Relaxed structures: AgBiO2

Biaxial strain was applied to AgBiO2 in the (001) plane. Positive strain is tensile. Indices refer to the conventional cell of the ordered crystal (Pmc21). The atoms and the rest of the lattice relaxed, so that the only stress is the imposed one.

AgBiO2 (Pmc21), -2% biaxial strain in the (001) plane, relaxed in PBE (VASP):
{"group": "Pmc2_1", "cell": {"a": 4.524, "b": 5.845, "c": 5.035}, "sites": [["Ag", "2b", 0.5, 0.3086, 0.4658], ["Bi", "2a", 0, 0.2259, 0.9952], ["O", "2a", 0, 0.1413, 0.5677], ["O", "2b", 0.5, 0.2752, 0.9713]]}

AgBiO2 (Pmc21), -1% biaxial strain in the (001) plane, relaxed in PBE (VASP):
{"group": "Pmc2_1", "cell": {"a": 4.57, "b": 5.905, "c": 4.961}, "sites": [["Ag", "2b", 0.5, 0.3115, 0.4691], ["Bi", "2a", 0, 0.225, 0.995], ["O", "2a", 0, 0.1388, 0.5615], ["O", "2b", 0.5, 0.2729, 0.9744]]}

AgBiO2 (Pmc21), +1% biaxial strain in the (001) plane, relaxed in PBE (VASP):
{"group": "Pmc2_1", "cell": {"a": 4.663, "b": 6.024, "c": 4.806}, "sites": [["Ag", "2b", 0.5, 0.3154, 0.477], ["Bi", "2a", 0, 0.2235, 0.9959], ["O", "2a", 0, 0.1336, 0.5468], ["O", "2b", 0.5, 0.2681, 0.9804]]}

AgBiO2 (Pmc21), +2% biaxial strain in the (001) plane, relaxed in PBE (VASP):
{"group": "Pmc2_1", "cell": {"a": 4.709, "b": 6.084, "c": 4.709}, "sites": [["Ag", "2b", 0.5, 0.3172, 0.4848], ["Bi", "2a", 0, 0.2229, 0.9973], ["O", "2a", 0, 0.131, 0.5312], ["O", "2b", 0.5, 0.2636, 0.9867]]}

AgBiO2 (Pmc21), +2% biaxial strain in the (001) plane, other dimensions held, relaxed in PBE (VASP):
{"group": "Pmc2_1", "cell": {"a": 4.709, "b": 6.084, "c": 4.885}, "sites": [["Ag", "2b", 0.5, 0.3189, 0.4751], ["Bi", "2a", 0, 0.2199, 0.9916], ["O", "2a", 0, 0.1329, 0.5525], ["O", "2b", 0.5, 0.272, 0.9807]]}
